Relaxed structures from a DFT study of interstitial C in Sb2Te3 (R-3m)

They can include metastable forms and reference structures, such as a clean host or a free molecule. Learned potentials proposed many of the starting structures, and made any amorphous part.

A periodic cell (CSb20Te30, charge +2), relaxed in r2SCAN+rVV10:
51
Lattice="10.7161 -3.7122 0 -4.2864 2.4748 -10.3073 0 14.8487 0" pbc="T T T"
Te -4.271 2.503 -10.303
Te 2.215 13.616 -10.251
Sb 6.403 8.652 -8.479
Sb 2.18 1.283 -8.396
Sb 0.015 4.955 -8.362
Sb 2.137 8.654 -8.381
Sb 0.012 12.295 -8.364
Sb 4.198 12.438 -8.408
Sb -2.143 16.157 -8.421
Sb 6.44 1.211 -8.297
Sb 4.265 5.01 -8.278
Sb -2.191 8.584 -8.314
Te 4.258 0.002 -6.656
Te -2.141 3.717 -6.65
Te -0.034 7.455 -6.653
Te 2.127 11.161 -6.674
Te 2.123 3.712 -6.643
Te 6.409 3.737 -6.608
Te 4.258 7.491 -6.647
Te 6.647 11.001 -6.598
Te -2.179 11.349 -6.63
Te -0.224 14.716 -6.579
C -2.171 13.639 -5.916
Te 6.431 6.141 -3.756
Te 2.166 6.164 -3.758
Te 4.272 9.856 -3.762
Te 6.477 -1.215 -3.692
Te 4.318 2.435 -3.737
Te 8.608 2.447 -3.731
Te -0.002 2.464 -3.703
Te 0.023 9.91 -3.733
Te 8.608 9.909 -3.695
Te 2.231 13.576 -3.701
Sb 0.034 4.978 -2.055
Sb 6.312 8.556 -2.064
Sb 4.292 12.376 -2.064
Sb 2.137 1.252 -2.036
Sb 6.431 1.279 -2.012
Sb 4.276 4.933 -2.027
Sb 8.591 4.95 -2.017
Sb 2.126 8.637 -2.044
Sb 8.551 -2.349 -1.931
Sb 0.115 12.288 -1.947
Te -0.015 7.388 -0.056
Te 4.283 7.407 -0.104
Te 8.551 7.434 -0.068
Te 2.155 11.139 -0.087
Te 4.322 -0.006 -0.005
Te 8.569 0.024 -0.001
Te 2.149 3.74 -0.004
Te 6.439 3.722 -0.018

A periodic cell (CSb20Te30, charge +2, atomic moments summing to 1 μB), relaxed in r2SCAN+rVV10:
51
Lattice="10.7161 -3.7122 0 -4.2864 2.4748 -10.3073 0 14.8487 0" pbc="T T T"
Te 2.127 6.219 -10.297
Te 4.239 9.93 -10.304
Te 2.111 13.658 -10.247
Sb -2.157 8.468 -8.411
Sb 6.29 8.751 -8.364
Sb -2.196 16.127 -8.389
Sb 6.39 1.179 -8.33
Sb 2.112 1.278 -8.264
Sb 0.007 4.912 -8.347
Sb 4.26 4.989 -8.34
Sb 2.086 8.688 -8.319
Sb 4.285 12.402 -8.318
Sb 0.134 12.539 -8.324
Te 6.407 3.659 -6.678
Te -2.266 11.179 -6.672
Te 4.241 0.031 -6.602
Te -2.184 3.708 -6.646
Te 2.12 3.752 -6.601
Te -0.045 7.403 -6.647
Te 4.216 7.464 -6.632
Te 2.127 11.193 -6.595
Te 6.393 11.167 -6.633
Te -0.046 14.918 -6.602
C 7.872 7.816 -4.698
Te 6.583 6.381 -3.77
Te 8.469 9.632 -3.771
Te 6.426 -1.18 -3.687
Te -0.014 2.488 -3.711
Te 4.25 2.523 -3.684
Te 8.562 2.509 -3.69
Te 2.141 6.174 -3.7
Te 0.029 9.873 -3.693
Te 4.286 9.896 -3.68
Te 2.137 13.552 -3.738
Sb 8.543 -2.228 -2.013
Sb 2.106 1.157 -2.049
Sb 6.355 1.338 -1.98
Sb -0.043 5.024 -2.031
Sb 8.612 4.962 -1.968
Sb 2.136 8.68 -1.994
Sb 0.016 12.304 -1.962
Sb 4.246 12.393 -2.006
Sb 4.171 4.972 -1.946
Sb 6.314 8.728 -1.819
Te 4.261 0.014 -0.023
Te 8.543 0.01 -0.044
Te 2.121 3.681 -0.019
Te 10.677 3.714 -0.028
Te 4.229 7.396 -0.006
Te 2.136 11.124 -0.025
Te 10.687 11.129 -0.023

A periodic cell (CSb20Te30, charge +4), relaxed in r2SCAN+rVV10:
51
Lattice="10.7161 -3.7122 0 -4.2864 2.4748 -10.3073 0 14.8487 0" pbc="T T T"
Te 2.14 6.135 -10.284
Te 6.341 6.084 -10.265
Te -2.115 6.158 -10.264
Te 0.012 9.914 -10.284
Te 4.17 2.193 -10.111
Te 2.257 13.824 -10.149
C 3.109 0.614 -8.921
Sb 4.32 12.157 -8.457
Sb 6.442 8.588 -8.367
Sb 2.116 8.677 -8.374
Sb 6.527 1.284 -8.305
Sb -2.148 8.714 -8.342
Sb 0.038 12.325 -8.31
Sb -2.296 16.114 -8.343
Sb -0.07 5.162 -8.168
Sb 4.295 5.024 -8.061
Sb 1.514 1.829 -8.029
Te 4.124 0.001 -7.055
Te 2.165 11.105 -6.657
Te 6.384 11.077 -6.66
Te -2.185 3.719 -6.563
Te 6.462 3.725 -6.56
Te 4.318 7.511 -6.567
Te -0.063 7.579 -6.572
Te -2.135 11.157 -6.629
Te -0.081 14.836 -6.607
Te 2.061 4.214 -6.078
Te 2.194 6.118 -3.773
Te 6.408 -1.223 -3.738
Te 4.342 2.441 -3.654
Te 8.593 2.394 -3.708
Te 0.002 2.457 -3.703
Te 6.473 6.112 -3.723
Te 0.013 9.882 -3.672
Te 4.272 9.882 -3.702
Te 8.594 9.883 -3.744
Te 2.171 13.599 -3.737
Sb 8.536 -2.482 -2.088
Sb 6.465 8.561 -2.131
Sb 2.087 1.241 -2.02
Sb 6.388 1.228 -1.972
Sb 8.604 4.859 -1.993
Sb 0.037 4.958 -2.048
Sb 2.136 8.798 -1.984
Sb 0.009 12.393 -1.989
Sb 4.254 12.405 -2.044
Sb 4.389 4.884 -1.892
Te 4.21 -0.014 -0.003
Te 8.562 7.353 -0.047
Te 2.144 11.123 -0.05
Te 0.004 14.825 -0.029

A periodic cell (CSb20Te30), relaxed in r2SCAN+rVV10:
51
Lattice="10.7161 -3.7122 0 -4.2864 2.4748 -10.3073 0 14.8487 0" pbc="T T T"
Te 2.151 6.175 -10.277
Te 4.268 2.493 -10.241
Te -2.176 6.236 -10.2
Te 6.451 6.242 -10.237
Sb 0.052 12.325 -8.69
Sb 2.225 1.327 -8.513
Sb 4.186 12.404 -8.469
Sb -2.219 16.171 -8.443
Sb 6.416 1.245 -8.317
Sb 0.029 4.926 -8.329
Sb 4.311 5.133 -8.203
Sb 2.177 8.66 -8.241
Sb -2.161 8.652 -8.148
Sb 6.991 8.91 -8.104
C -1.637 12.665 -7.326
Te 4.226 0.002 -6.708
Te 2.12 3.646 -6.663
Te -2.15 3.669 -6.661
Te 2.001 11.206 -6.694
Te 6.329 11.326 -6.662
Te -0.025 7.393 -6.584
Te -0.548 14.436 -6.619
Te 6.407 3.744 -6.537
Te 4.179 7.522 -6.523
Te -2.305 11.09 -5.982
Te 4.281 9.879 -3.78
Te 6.479 -1.149 -3.742
Te 4.337 2.459 -3.711
Te 0.071 2.611 -3.662
Te 2.16 6.132 -3.675
Te 0.019 9.831 -3.71
Te 8.518 9.901 -3.683
Te 2.104 13.688 -3.739
Te 8.627 2.462 -3.622
Te 6.378 6.063 -3.638
Sb -0.03 12.385 -2.066
Sb 4.289 12.416 -2.135
Sb 8.593 -2.412 -2.028
Sb 2.108 1.308 -2.034
Sb 6.423 1.277 -1.982
Sb 2.192 8.7 -2.04
Sb 4.237 4.892 -1.947
Sb 8.596 4.948 -1.923
Sb 0.064 5.099 -1.865
Sb 6.44 8.583 -1.948
Te 2.175 11.232 -0.228
Te 6.526 11.256 -0.217
Te 10.67 -3.65 -0.056
Te 4.248 7.348 -0.069
Te 4.273 0.011 -0.036
Te 8.57 7.431 -0.021

A periodic cell (CSb20Te30, atomic moments summing to 1 μB), relaxed in r2SCAN+rVV10:
51
Lattice="10.7161 -3.7122 0 -4.2864 2.4748 -10.3073 0 14.8487 0" pbc="T T T"
Te 6.389 -1.199 -10.284
Te -0.057 2.485 -10.301
Te -2.161 6.191 -10.303
Te 2.076 6.205 -10.302
Te 4.21 9.944 -10.283
Te -2.179 13.609 -10.303
Te 2.12 13.673 -10.258
Sb 4.256 4.928 -8.38
Sb -2.169 8.544 -8.422
Sb 2.04 8.714 -8.373
Sb 0.071 12.506 -8.355
Sb -2.204 16.103 -8.356
Sb 2.142 1.287 -8.297
Sb 6.424 1.269 -8.343
Sb -0.022 4.942 -8.3
Sb 6.192 8.744 -8.345
Sb 4.25 12.447 -8.286
Te 4.157 7.466 -6.659
Te -2.24 11.181 -6.687
Te 4.251 0.065 -6.6
Te -2.217 3.726 -6.606
Te 6.385 3.732 -6.619
Te 2.102 3.784 -6.589
Te -0.079 7.454 -6.641
Te 2.085 11.209 -6.601
Te 6.342 11.153 -6.603
Te -0.044 14.901 -6.616
C 8.557 7.425 -4.528
Te 6.648 6.344 -3.817
Te 8.555 9.651 -3.791
Te -0.212 10.028 -3.778
Te 6.418 -1.254 -3.69
Te 0 2.475 -3.721
Te 4.288 2.485 -3.691
Te 8.543 2.48 -3.667
Te 2.135 6.196 -3.704
Te 4.222 9.898 -3.679
Te 2.135 13.596 -3.683
Sb 8.567 -2.442 -2.126
Sb 4.287 5.011 -2.079
Sb 2.096 8.707 -2.053
Sb 2.128 1.222 -2.023
Sb 6.388 1.26 -1.956
Sb 8.533 4.945 -1.951
Sb -0.032 4.996 -1.987
Sb 6.359 8.719 -1.958
Sb -0.027 12.399 -1.921
Sb 4.228 12.39 -1.935
Te 4.211 7.419 -0.055
Te 8.538 -0.007 -0.007
Te 10.67 3.717 -0.036

A periodic cell (CSb20Te30, charge -2), relaxed in r2SCAN+rVV10:
51
Lattice="10.7161 -3.7122 0 -4.2864 2.4748 -10.3073 0 14.8487 0" pbc="T T T"
Te 4.36 2.403 -10.287
Te 2.128 6.136 -10.301
Te 0 2.432 -10.244
Te 4.282 10.001 -10.221
Te -2.143 13.684 -10.244
Te 6.486 -1.211 -9.575
Sb 4.301 4.94 -8.367
Sb -2.147 8.586 -8.377
Sb 2.145 8.635 -8.401
Sb 0.031 12.338 -8.357
Sb 2.176 1.222 -8.332
Sb 0.005 4.925 -8.3
Sb 6.447 8.702 -8.315
Sb -1.939 16.006 -8.181
Sb 6.399 1.401 -8.08
Sb 4.199 12.33 -8.124
Te -0.032 7.387 -6.654
Te 4.258 7.433 -6.667
Te -2.139 11.131 -6.698
Te 2.16 3.729 -6.647
Te 2.016 10.988 -6.556
Te -2.12 3.757 -6.497
Te 6.43 3.951 -6.488
Te 6.401 11.143 -6.543
Te 0.188 14.792 -6.498
Te 4.273 0.146 -6.436
Te 6.346 -1.229 -3.8
Te 0.026 2.515 -3.835
Te 8.512 9.846 -3.842
Te 2.181 13.455 -3.798
Te 4.349 2.504 -3.729
Te -0.027 9.779 -3.705
Te 8.596 2.505 -3.611
Te 2.169 6.192 -3.63
Te 6.433 6.207 -3.638
Te 4.293 9.9 -3.646
Sb 8.796 -2.639 -2.086
Sb 1.774 1.013 -2.093
Sb 6.372 1.209 -2.101
Sb -0.071 12.706 -2.061
Sb 4.256 4.865 -1.965
Sb 2.072 8.743 -1.997
Sb 4.384 12.415 -1.961
Sb 0.009 4.96 -1.915
Sb 8.58 5 -1.949
Sb 6.365 8.65 -1.921
C -0.081 14.861 -1.379
Te 2.103 3.639 -0.004
Te 0.006 7.436 -0.007
Te 4.283 7.433 -0.001
Te 6.513 11.136 -0.011

A periodic cell (CSb20Te30, charge +1, atomic moments summing to 0.5 μB), relaxed in r2SCAN+rVV10:
51
Lattice="10.7161 -3.7122 0 -4.2864 2.4748 -10.3073 0 14.8487 0" pbc="T T T"
Sb 6.408 8.668 -8.453
Sb 2.164 1.211 -8.392
Sb 0.013 4.94 -8.371
Sb 2.166 8.673 -8.403
Sb 0.025 12.329 -8.411
Sb -2.146 16.127 -8.417
Sb 6.433 1.199 -8.334
Sb 4.265 5.012 -8.305
Sb -2.191 8.588 -8.267
Sb 4.301 12.341 -8.281
Te 4.248 0.005 -6.664
Te -2.163 3.712 -6.668
Te 2.114 3.688 -6.675
Te -0.03 7.453 -6.662
Te 2.141 11.171 -6.678
Te 6.398 3.734 -6.623
Te 4.249 7.489 -6.645
Te 6.637 11.014 -6.572
Te -2.16 11.38 -6.616
Te -0.225 14.718 -6.577
C -2.13 13.63 -5.869
Te 4.291 2.444 -3.751
Te 6.427 6.147 -3.758
Te 2.155 6.151 -3.763
Te 4.273 9.865 -3.762
Te 6.457 -1.229 -3.7
Te -0.024 2.501 -3.696
Te 8.589 2.48 -3.728
Te 0.025 9.912 -3.748
Te 8.64 9.895 -3.69
Te 2.222 13.592 -3.688
Sb 6.413 1.281 -2.05
Sb 2.126 8.628 -2.07
Sb 2.139 1.247 -1.996
Sb 4.265 4.939 -2.044
Sb 0.003 4.969 -2.027
Sb 8.592 4.97 -2
Sb 6.307 8.56 -2.04
Sb 0.179 12.322 -1.997
Sb 4.361 12.344 -1.968
Sb 8.543 -2.345 -1.926
Te -0.014 7.413 -0.051
Te 4.278 7.403 -0.113
Te 8.546 7.457 -0.054
Te 2.164 11.126 -0.077
Te 0.001 0.027 -0.008
Te 4.292 0.004 -0.036
Te 8.552 0.026 -0.023
Te 2.136 3.741 -0.018
Te 6.431 3.723 -0.028
Te 6.468 11.145 -0.009

A periodic cell (CSb20Te30, charge +3, atomic moments summing to 0.6 μB), relaxed in r2SCAN+rVV10:
51
Lattice="10.7161 -3.7122 0 -4.2864 2.4748 -10.3073 0 14.8487 0" pbc="T T T"
Te 2.143 6.135 -10.284
Te 6.364 6.111 -10.275
Te -2.116 6.187 -10.261
Te 0.013 9.925 -10.282
Te -2.143 13.639 -10.299
Te 2.284 13.793 -10.198
Te 4.174 2.204 -10.127
C 3.135 0.595 -8.939
Sb 6.452 8.59 -8.382
Sb 2.125 8.658 -8.373
Sb 4.321 12.151 -8.445
Sb 6.547 1.277 -8.298
Sb -2.152 8.71 -8.333
Sb 0.029 12.34 -8.309
Sb -2.299 16.071 -8.342
Sb -0.057 5.137 -8.172
Sb 1.5 1.771 -8.061
Sb 4.268 4.996 -8.065
Te 4.145 0 -7.056
Te 2.16 11.112 -6.656
Te 4.305 7.496 -6.589
Te -0.045 7.562 -6.581
Te 6.368 11.1 -6.637
Te -2.129 11.175 -6.629
Te -0.122 14.81 -6.565
Te -2.178 3.743 -6.547
Te 6.461 3.745 -6.546
Te 2.082 4.126 -6.161
Te 6.39 -1.229 -3.764
Te 8.597 2.409 -3.706
Te 0.01 2.471 -3.739
Te 4.34 2.461 -3.652
Te 6.465 6.146 -3.712
Te 2.192 6.207 -3.7
Te 0.015 9.876 -3.666
Te 4.265 9.864 -3.69
Te 8.602 9.884 -3.733
Te 2.171 13.599 -3.729
Sb 8.552 -2.475 -2.106
Sb 0.045 4.965 -2.062
Sb 6.46 8.609 -2.089
Sb 4.253 12.386 -2.051
Sb 2.098 1.242 -2.007
Sb 6.373 1.213 -1.969
Sb 8.595 4.867 -1.991
Sb 2.116 8.716 -1.957
Sb 0.025 12.373 -1.977
Sb 4.368 4.924 -1.899
Te 0.002 0.002 -0.031
Te 4.174 0.006 -0.047
Te 8.565 7.346 -0.046

A periodic cell (CSb20Te30, charge +4), relaxed in r2SCAN+rVV10:
51
Lattice="10.7161 -3.7122 0 -4.2864 2.4748 -10.3073 0 14.8487 0" pbc="T T T"
Te 4.27 2.482 -10.274
Te 4.004 10.114 -10.287
Te 2.127 13.39 -10.295
Te -2.17 13.638 -10.257
Te 6.4 -1.22 -10.191
Te 0.009 2.479 -10.243
Te 2.135 6.239 -10.236
Sb -0.001 4.974 -8.354
Sb 4.187 5.019 -8.383
Sb 6.46 1.122 -8.304
Sb 6.403 8.681 -8.251
Sb -2.147 16.101 -8.279
Sb -2.155 8.635 -8.231
Sb 2.121 8.65 -8.204
Sb -0.011 12.44 -8.187
Sb 2.143 1.297 -8.124
Sb 4.258 12.378 -8.148
Te -2.15 3.744 -6.61
Te 2.089 3.766 -6.586
Te 4.225 7.439 -6.589
Te -0.053 7.464 -6.569
Te -2.21 11.186 -6.634
Te 6.399 11.167 -6.576
Te 4.303 0.027 -6.543
Te 6.386 3.762 -6.507
Te 2.084 11.159 -6.483
Te -0.041 14.89 -6.509
Te 6.488 5.64 -4.249
Te 4.246 2.364 -3.683
Te 8.626 2.359 -3.677
Te 2.141 6.197 -3.656
Te 4.242 9.99 -3.728
Te 8.618 9.983 -3.678
Te 6.436 -1.203 -3.612
Te 0.011 2.456 -3.627
Te 0.029 9.886 -3.641
Te 2.136 13.631 -3.574
Sb 6.411 8.469 -2.734
Sb 4.297 4.852 -2.205
Sb 8.603 4.798 -2.12
Sb 8.567 -2.379 -1.936
Sb 6.445 1.205 -1.869
Sb 2.14 1.264 -1.862
Sb 0.022 4.934 -1.92
Sb 2.139 8.691 -1.913
Sb 0.014 12.363 -1.896
Sb 4.271 12.43 -1.908
C 6.428 8.78 -0.555
Te 2.206 3.797 -0.001
Te 10.661 3.779 -0.042
Te 4.54 7.634 -0.039

A periodic cell (CSb38Te57, charge -2), relaxed in r2SCAN+rVV10:
96
Lattice="-4.2864 9.8991 -10.3073 -15.0026 3.7122 0 -4.2864 12.3739 10.3073" pbc="T T T"
Te -4.271 9.88 -9.584
Sb -12.902 12.367 -8.352
Sb -8.598 12.365 -8.344
Sb -17.014 12.271 -8.128
Te -10.699 11.138 -6.655
Te -8.564 14.807 -6.659
Te -6.478 11.139 -6.554
Te -12.852 14.828 -6.631
Te -4.285 7.365 -6.543
Te -14.817 11.026 -6.513
Te -17.097 14.865 -6.494
Te -10.638 6.204 -3.717
Te -8.557 17.252 -3.71
Te -6.414 6.166 -3.558
Te -17.137 9.89 -3.614
Te -12.823 9.879 -3.593
Te -8.579 9.907 -3.552
Te -4.301 9.897 -3.589
Te -14.983 13.592 -3.612
Te -10.712 13.614 -3.606
Te -6.42 13.635 -3.581
Te -17.155 17.339 -3.609
Te -12.863 17.333 -3.624
Sb -4.249 4.856 -1.968
Sb -8.607 4.968 -1.989
Sb -10.709 8.577 -1.958
Sb -6.482 16.144 -1.965
Sb -10.617 16.159 -2.009
Sb -14.989 8.692 -1.9
Sb -6.42 8.662 -1.87
Sb -17.138 12.382 -1.923
Sb -12.813 12.383 -1.93
Sb -8.559 12.386 -1.888
Sb -19.277 16.109 -1.912
Sb -14.959 16.088 -1.932
Sb -17.113 19.807 -1.925
Sb -12.84 19.799 -1.888
Te -2.066 3.625 0.042
Te -6.421 3.691 0.023
Te -8.584 7.391 0.049
Te -4.272 7.397 0.036
Te -14.995 11.098 -0.002
Te -10.708 11.116 0.038
Te -6.438 11.137 0.033
Te -17.145 14.836 0.015
Te -12.859 14.857 0.02
Te -8.567 14.882 0.019
Te -19.296 18.568 0.038
Te -14.994 18.566 -0.006
Te -10.694 18.608 0.041
Te -12.789 22.237 0.039
Te -17.141 22.272 0.031
Te -10.801 3.709 0.079
Te -12.902 7.345 0.064
Te -21.451 22.354 0.083
Sb -19.285 21.055 1.937
Sb -10.771 6.139 2.023
Sb -6.449 6.144 1.981
Sb -17.141 9.843 1.954
Sb -12.883 9.833 1.961
Sb -4.279 9.837 1.968
Sb -8.6 9.863 1.995
Sb -14.982 13.631 1.976
Sb -10.736 13.587 1.964
Sb -6.443 13.616 1.999
Sb -17.189 17.318 1.982
Sb -12.814 17.341 1.953
Sb -8.581 17.331 2.01
Sb -14.944 21.02 2.015
Sb -10.843 20.959 2.131
Sb -15.029 6.29 2.193
Te -17.155 12.352 3.631
Te -12.828 12.378 3.639
Te -14.986 16.058 3.618
Te -17.132 19.773 3.626
Te -6.422 8.613 3.663
Te -10.723 8.657 3.682
Te -8.594 12.374 3.667
Te -19.302 16.073 3.663
Te -10.741 16.09 3.651
Te -6.436 16.085 3.667
Te -14.998 8.846 3.79
Te -12.975 19.713 3.831
Te -6.492 11.082 6.51
Te -17.045 14.821 6.498
Te -19.282 18.645 6.494
Te -8.628 14.881 6.585
Te -10.697 11.129 6.695
Te -14.997 11.177 6.719
Te -12.845 14.815 6.723
Sb -4.232 10.3 8.225
Sb -6.068 13.436 8.237
Sb -17.398 17.177 8.213
Sb -10.585 13.647 8.317
Sb -14.935 13.6 8.437
C -19.228 16.118 8.93

A periodic cell (CSb38Te57, charge -2), relaxed in r2SCAN+rVV10:
96
Lattice="-4.2864 9.8991 -10.3073 -15.0026 3.7122 0 -4.2864 12.3739 10.3073" pbc="T T T"
Te -4.259 9.884 -9.582
Sb -12.871 12.367 -8.318
Sb -8.566 12.366 -8.312
Sb -17.003 12.281 -8.129
Te -10.675 11.117 -6.613
Te -12.842 14.829 -6.587
Te -8.562 14.81 -6.614
Te -4.29 7.369 -6.508
Te -14.819 11.032 -6.485
Te -6.465 11.141 -6.514
Te -17.105 14.864 -6.483
Te -10.646 6.19 -3.673
Te -8.564 17.243 -3.728
Te -17.153 17.335 -3.652
Te -12.855 17.327 -3.663
Te -6.43 6.161 -3.604
Te -17.125 9.876 -3.645
Te -12.819 9.865 -3.63
Te -8.579 9.884 -3.607
Te -4.298 9.887 -3.635
Te -14.988 13.583 -3.648
Te -10.71 13.606 -3.643
Te -6.422 13.636 -3.625
Sb -4.271 4.847 -1.993
Sb -8.624 4.955 -1.97
Sb -10.722 8.571 -1.958
Sb -12.83 12.368 -1.951
Sb -14.979 16.079 -1.951
Sb -10.647 16.139 -2.012
Sb -6.487 16.141 -1.986
Sb -6.439 8.642 -1.907
Sb -14.995 8.673 -1.913
Sb -17.154 12.369 -1.936
Sb -8.571 12.369 -1.916
Sb -19.292 16.099 -1.937
Sb -17.138 19.803 -1.949
Sb -12.851 19.799 -1.922
Te -2.074 3.635 0.04
Te -6.4 3.677 0.036
Te -4.277 7.398 0.035
Te -14.996 11.105 0.007
Te -10.711 11.127 0.044
Te -6.432 11.138 0.025
Te -17.143 14.834 0.014
Te -12.858 14.847 0.01
Te -8.568 14.877 0.015
Te -19.291 18.566 0.036
Te -14.99 18.566 -0.021
Te -10.685 18.626 0.026
Te -12.772 22.248 0.025
Te -17.146 22.279 0.023
Te -10.769 3.695 0.105
Te -12.891 7.368 0.089
Te -8.579 7.398 0.059
Te -21.452 22.343 0.078
Sb -12.806 17.337 1.945
Sb -6.426 6.145 1.992
Sb -10.739 6.156 2.044
Sb -17.13 9.847 1.973
Sb -4.267 9.85 1.984
Sb -12.869 9.858 1.991
Sb -8.579 9.883 2.008
Sb -14.978 13.637 2.006
Sb -10.725 13.597 1.982
Sb -6.427 13.623 2.002
Sb -17.157 17.341 2.007
Sb -8.572 17.342 2.029
Sb -14.932 21.037 2.001
Sb -19.276 21.064 1.96
Sb -10.838 20.962 2.14
Sb -15.009 6.3 2.182
Te -6.422 8.618 3.693
Te -10.714 8.671 3.717
Te -17.157 12.354 3.672
Te -12.838 12.397 3.691
Te -8.591 12.383 3.701
Te -19.289 16.084 3.696
Te -14.981 16.08 3.667
Te -10.748 16.102 3.686
Te -6.441 16.091 3.696
Te -17.117 19.788 3.669
Te -15.001 8.842 3.82
Te -12.983 19.712 3.791
Te -6.48 11.091 6.468
Te -17.05 14.828 6.491
Te -19.253 18.633 6.483
Te -10.71 11.131 6.648
Te -8.643 14.881 6.556
Te -14.998 11.184 6.67
Te -12.862 14.832 6.679
Sb -4.262 10.271 8.222
Sb -6.102 13.437 8.222
Sb -10.627 13.639 8.294
Sb -17.429 17.154 8.253
Sb -14.963 13.598 8.411
C -19.275 16.095 8.924

A periodic cell (CSb20Te30, charge -2), relaxed in r2SCAN+rVV10:
51
Lattice="10.7161 -3.7122 0 -4.2864 2.4748 -10.3073 0 14.8487 0" pbc="T T T"
Te -2.169 6.114 -10.269
Te -4.266 9.908 -10.282
Te -0.009 9.89 -10.265
Te 2.054 13.636 -10.295
Te 4.22 2.603 -10.228
Te 4.284 10.003 -10.2
Te 5.72 -0.766 -10.061
Sb -2.152 16.064 -9.027
Sb -2.134 8.636 -8.351
Sb 2.111 8.681 -8.384
Sb -0.016 4.937 -8.303
Sb 4.31 4.987 -8.298
Sb 6.43 8.677 -8.27
Sb 2.102 1.225 -8.164
Sb 0.018 12.371 -8.248
Sb 6.381 1.428 -8.084
Sb 4.185 12.333 -8.126
Te -2.173 3.577 -6.84
Te 6.492 11.229 -6.755
Te -0.097 14.898 -6.687
Te 2.09 3.721 -6.568
Te -0.035 7.369 -6.636
Te 4.267 7.508 -6.617
Te -2.171 11.169 -6.612
Te 6.422 3.962 -6.459
Te 2.012 11.03 -6.509
Te 4.264 0.141 -6.383
Te 6.292 -1.179 -3.926
Te 4.382 9.828 -3.753
Te 2.135 13.474 -3.813
Te 4.334 2.542 -3.699
Te 2.154 6.016 -3.707
Te 0.013 9.769 -3.722
Te 8.652 2.517 -3.648
Te 6.485 6.243 -3.62
Te -0.023 2.41 -3.549
Te 8.635 10.005 -3.531
Sb 2.097 8.559 -2.164
Sb 8.359 -2.312 -2.08
Sb 6.415 1.336 -2.136
Sb 4.332 12.286 -2.122
Sb 4.302 4.9 -1.952
Sb 8.611 4.996 -1.952
Sb 6.47 8.697 -1.887
Sb 2.1 0.873 -1.806
Sb -0.03 4.879 -1.85
Sb 0.221 12.558 -1.8
C 0.951 14.29 -0.542
Te 2.237 10.936 -0.117
Te 4.463 -0.026 -0.049
Te 6.452 3.702 -0.025

A periodic cell (CSb20Te30, charge +4), relaxed in HSE06:
51
Lattice="10.7161 -3.7122 0 -4.2864 2.4748 -10.3073 0 14.8487 0" pbc="T T T"
Te -0.05 2.426 -10.303
Te 6.32 6.065 -10.265
Te -2.103 6.15 -10.261
Te 0.014 9.894 -10.276
Te 4.151 2.173 -10.079
Te 2.264 13.852 -10.109
C 3.078 0.639 -8.904
Sb 6.437 8.568 -8.383
Sb -2.125 8.72 -8.358
Sb 2.106 8.69 -8.403
Sb 4.319 12.16 -8.442
Sb 6.522 1.301 -8.306
Sb 0.054 12.311 -8.31
Sb -2.309 16.14 -8.349
Sb -0.096 5.155 -8.219
Sb 4.318 5.027 -8.052
Sb 1.497 1.827 -8.015
Te 4.132 0.022 -7.075
Te -2.127 11.149 -6.669
Te 2.163 11.096 -6.678
Te 6.398 11.063 -6.693
Te -2.176 3.707 -6.597
Te 6.473 3.739 -6.586
Te 4.32 7.504 -6.599
Te -0.064 7.556 -6.624
Te -0.086 14.81 -6.633
Te 2.046 4.26 -6.054
Te 2.19 6.059 -3.808
Te 6.427 -1.223 -3.702
Te 0.006 2.436 -3.683
Te 8.582 2.409 -3.69
Te 6.475 6.145 -3.673
Te 4.259 9.882 -3.695
Te 8.593 9.888 -3.711
Te 2.168 13.587 -3.689
Te 4.359 2.443 -3.605
Te 0.005 9.894 -3.643
Sb 8.525 -2.481 -2.075
Sb 0.036 4.967 -2.12
Sb 6.462 8.578 -2.127
Sb 4.257 12.398 -2.051
Sb 2.074 1.238 -2.011
Sb 6.392 1.228 -1.965
Sb 8.616 4.868 -1.965
Sb 2.123 8.853 -1.986
Sb -0.002 12.398 -1.972
Sb 4.423 4.869 -1.867
Te 2.147 11.092 -0.088
Te 6.422 3.679 -0.006
Te 8.559 7.367 -0.038
Te 0.016 14.817 -0.016

A periodic cell (CSb20Te30, charge -2), relaxed in HSE06:
51
Lattice="10.7161 -3.7122 0 -4.2864 2.4748 -10.3073 0 14.8487 0" pbc="T T T"
Te 4.361 2.411 -10.271
Te 2.121 6.144 -10.281
Te 0.012 9.919 -10.301
Te -0.009 2.42 -10.243
Te 4.274 9.99 -10.209
Te -2.141 13.667 -10.233
Te 6.492 -1.224 -9.573
Sb 4.291 4.944 -8.374
Sb -2.151 8.581 -8.374
Sb 2.154 8.644 -8.391
Sb 0.036 12.331 -8.36
Sb 2.167 1.21 -8.347
Sb 0.01 4.929 -8.304
Sb 6.463 8.702 -8.308
Sb -1.919 15.998 -8.207
Sb 6.394 1.399 -8.109
Sb 4.204 12.299 -8.143
Te 2.153 3.719 -6.678
Te -0.046 7.378 -6.684
Te 4.259 7.434 -6.693
Te -2.136 11.146 -6.713
Te 2.014 11 -6.565
Te 6.407 11.14 -6.575
Te 4.27 0.131 -6.506
Te -2.124 3.732 -6.545
Te 6.426 3.958 -6.536
Te 0.198 14.791 -6.528
Te 6.324 -1.205 -3.756
Te 0.019 2.53 -3.808
Te 8.517 9.866 -3.828
Te 2.185 13.47 -3.781
Te 4.363 2.53 -3.711
Te -0.019 9.747 -3.686
Te 8.584 2.498 -3.583
Te 2.167 6.183 -3.585
Te 6.446 6.214 -3.601
Te 4.288 9.899 -3.614
Sb 8.826 -2.655 -2.085
Sb 1.748 1.006 -2.092
Sb 6.359 1.232 -2.103
Sb -0.067 12.741 -2.071
Sb 4.264 4.864 -1.966
Sb 8.583 4.99 -1.954
Sb 2.069 8.731 -1.992
Sb -0.001 4.971 -1.887
Sb 6.35 8.643 -1.901
Sb 4.39 12.421 -1.948
C -0.075 14.856 -1.367
Te 2.107 3.667 -0.003
Te 0.002 7.432 -0.003
Te 6.507 11.141 -0.009
